Crystal record: Cs2SnZnBr6 (I4/m)

Cs2SnZnBr6 was built from Cs2PbZnBr6 (I4/m; itself made from CsPbBr3 by substitution) by replacing Pb by Sn.

How was it computed?
We optimised the atoms and lattice with plane-wave PBE in VASP, keeping the symmetry. We then ran the hybrid HSE06@PBE (GPAW) and LAK (VASP) on the result. For comparison we relaxed it with the machine-learned potential PET-OMat-S+D3(BJ).

Computing times, on virtual CPUs of a shared server
Method | k-points | One run
PBE (VASP) | 4×4×4 | not given
LAK (VASP) | 4×4×4 | not given
HSE06@PBE (GPAW) | 3×3×3 | 3.6 min on 4 CPUs
PET-OMat-S+D3(BJ) | n/a | under 1 s on 1 CPU
One run is the wall time to compute the 10-atom cell from scratch, at fixed geometry with those k-points, plus any analysis of its bands, orbitals and charges, which differs between methods.

A machine-learned potential finds that this structure, once disturbed, distorts and gains at least 32 meV per atom. The formation energy's elemental references include the Br2 molecule.

What does the calculation predict?
Property | Method and value
Band gap (eV) | PBE gives 1.15, HSE06@PBE gives 1.83, LAK gives 1.73
Formation energy (eV/atom) | PBE gives −1.303, PET-OMat-S+D3(BJ) gives −1.484
Volume per atom (Å³) | PBE gives 35.54, PET-OMat-S+D3(BJ) gives 34.20
Harmonic-mean electron mass (m_e) | PBE gives 0.249

In PBE the gap is indirect; the valence edge is mainly Br p and Sn s; the conduction edge is mainly Sn p and Zn s.

What is known of its stability?
At 0 K, PET-OMat-S+D3(BJ) finds a vibration that is very soft or unstable.

Where are the atoms?
The crystal is tetragonal (I4/m). Its primitive cell in POSCAR format:
Cs2SnZnBr6
1.0
-3.9739 3.9739 5.6265
3.9739 -3.9739 5.6265
3.9739 3.9739 -5.6265
Zn Br Cs Sn
1 6 2 1
Direct
0 0 0
0.2373 0.2373 0
0.7627 0.7627 0
0.7548 0.2292 0.984
0.2452 0.7708 0.016
0.2292 0.2452 0.4744
0.7708 0.7548 0.5256
0.75 0.25 0.5
0.25 0.75 0.5
0.5 0.5 0

Zn has 6 Br at 2.67 Å; Sn has 6 Br at 2.96 Å.